Crystal record: Lu2Co12P7 (P-6)

The starting structure is Materials Project mp-1191153.

Method
VASP relaxed the atoms and the lattice in PBE, with PBE PAW potentials (P, Co, Lu_3), a 520 eV cutoff, Gaussian smearing of 0.1 eV and 4×4×8 k-points along the computed cell's own vectors. The spins are collinear and spin–orbit coupling is left out, so no moment has an orbital part. An atom's moment is the part within a sphere round it, so the atoms' moments needn't add up to the cell's. In a test, such moments on V to Ni lay typically 0.2 to 0.4 μB from measured ordered moments.

Computing times, on virtual CPUs of a shared Intel Xeon server
Method | k-points | Work | Runs | Total CPU time
PBE (VASP) | 4×4×8 | 1 cell of 21 atoms, relaxed | 4 | 11 h
A total includes any relaxation, mostly from another method's geometry, and further runs for band edges, spin states, other properties or references, whose cells and meshes can differ.

The PBE formation energy is against the pure elements, each relaxed by the same method, and has no fitted corrections. In a test on known compounds, such values lay typically 0.05 eV per atom from measured enthalpies, and over 0.18 in one case of ten. It doesn't show whether the crystal is stable against other compounds.

Structure
The crystal is hexagonal, P-6 (No. 174), with a = 8.968 Å, c = 3.553 Å. These and the sites are of the conventional cell, and the computed one has 21 atoms.

Element | Site | Position | Spin moment in PBE (μB)
P | 3j | 0.4482, 0.0747, 0 | 0.00
P | 3k | 0.2197, 0.2620, 1/2 | 0.00
P | 1c | 1/3, 2/3, 0 | −0.02
Co | 3j | 0.3942, 0.2920, 0 | 0.35
Co | 3j | 0.1788, 0.3931, 0 | 0.32
Co | 3k | 0.2795, 0.0496, 1/2 | 0.24
Co | 3k | 0.0968, 0.5634, 1/2 | 0.74
Lu | 1a | 0, 0, 0 | 0.00
Lu | 1f | 2/3, 1/3, 1/2 | 0.00

Results
Property | Method and value
Net spin moment of the 21-atom cell | PBE gives 4.81 μB
Formation energy | PBE gives −0.821 eV/atom
Volume | PBE gives 11.79 Å³ per atom

In PBE the state given has parallel spins, and no gap or one of under 0.1 eV. Its spins started with sizes of 2.5 μB on Co. The crystal was first relaxed from a start with parallel spins, and two other patterns of signs were then tried at that geometry. Both ended with much the same moments as the first. An order that wasn't tried may lie lower. The relaxation kept the symmetry of the atoms and their starting spins. Any distortions of under 0.02 Å were then averaged out.